Relaxed structures: GaSb

In GaSb, one Sb atom in 16 was replaced by Ge, Se or Sn. All runs used one cell of 32 atoms, in which the atoms and the lattice relaxed.

Ge substituting for Sb in GaSb (F-43m), 1 in 16, relaxed in PBE (VASP):
{"group": "I-43m", "cell": {"a": 12.373}, "sites": [["Ga", "8c", 0.1165, 0.1165, 0.1165], ["Ga", "24g", 0.1256, 0.3742, 0.3742], ["Ge", "2a", 0, 0, 0], ["Sb", "6b", 0, 0, 0.5], ["Sb", "24g", 0.0013, 0.2481, 0.2481]]}

Ge substituting for Sb in GaSb (F-43m), 1 in 16, relaxed in r2SCAN (VASP):
{"group": "I-43m", "cell": {"a": 12.206}, "sites": [["Ga", "8c", 0.1161, 0.1161, 0.1161], ["Ga", "24g", 0.1256, 0.3739, 0.3739], ["Ge", "2a", 0, 0, 0], ["Sb", "6b", 0, 0, 0.5], ["Sb", "24g", 0.0012, 0.2479, 0.2479]]}

Se substituting for Sb in GaSb (F-43m), 1 in 16, relaxed in PBE (VASP):
{"group": "I-43m", "cell": {"a": 12.434}, "sites": [["Ga", "8c", 0.1235, 0.1235, 0.1235], ["Ga", "24g", 0.1244, 0.3743, 0.3743], ["Sb", "6b", 0, 0, 0.5], ["Sb", "24g", 0.0016, 0.249, 0.751], ["Se", "2a", 0, 0, 0]]}

Se substituting for Sb in GaSb (F-43m), 1 in 16, relaxed in r2SCAN (VASP):
{"group": "I-43m", "cell": {"a": 12.272}, "sites": [["Ga", "8c", 0.1233, 0.1233, 0.1233], ["Ga", "24g", 0.1238, 0.3739, 0.3739], ["Sb", "6b", 0, 0, 0.5], ["Sb", "24g", 0.0019, 0.2487, 0.7513], ["Se", "2a", 0, 0, 0]]}

Sn substituting for Sb in GaSb (F-43m), 1 in 16, relaxed in PBE (VASP):
{"group": "I-43m", "cell": {"a": 12.433}, "sites": [["Ga", "8c", 0.1231, 0.1231, 0.1231], ["Ga", "24g", 0.1247, 0.1247, 0.6256], ["Sb", "6b", 0, 0, 0.5], ["Sb", "24g", 0.0011, 0.25, 0.25], ["Sn", "2a", 0, 0, 0]]}
